Computed properties of HfTi2VSi4 (Pmm2)

The starting structure is that of TiSi (Pmm2), with 1/4 of the Ti replaced by V and 1/4 of the Ti replaced by Hf in one ordered arrangement.

How was it computed?
We optimised the atoms and lattice with plane-wave PBEsol in GPAW, keeping the symmetry. For comparison we relaxed it with the machine-learned potential PET-OMAD-S.

Computing times, on virtual CPUs of a shared server
Method | k-points | One run
PBEsol (GPAW) | 10×5×8 | 2.8 min on 6 CPUs
revTPSS (VASP) | 10×5×8 | not given
PET-OMAD-S | n/a | under 1 s on 1 CPU
One run is the wall time to compute the 8-atom cell from scratch, at fixed geometry with those k-points, plus any analysis of its bands, orbitals and charges, which differs between methods.

A machine-learned potential finds that this structure, once disturbed, distorts and gains at least 209 meV per atom. The density of states is a broadened average over interpolated bands, and can be 20% or more from the value at the Fermi level itself.

Where are the atoms?
The crystal is orthorhombic (Pmm2). Its primitive cell in POSCAR format:
HfTi2VSi4
1.0
3.5723 0 0
0 7.3798 0
0 0 4.5209
Si Ti V Hf
4 2 1 1
Direct
0 0.7382 0.6097
0 0.2618 0.6097
0.5 0.2461 0.012
0.5 0.7539 0.012
0 0.5 0.1041
0.5 0.5 0.589
0 0 0.9876
0.5 0 0.482

What does the calculation predict?
Formation energy (eV/atom): PBEsol gives −0.505, PET-OMAD-S gives −0.517
Volume per atom (Å³): PBEsol gives 14.90, PET-OMAD-S gives 14.79
Density of states at E_F (states/eV per atom): PBEsol gives 0.56

It has no band gap in PBEsol, and the states at the Fermi level are mainly Ti d and V d.

What is known of its stability?
At 0 K, PET-OMAD-S finds it unstable against strain.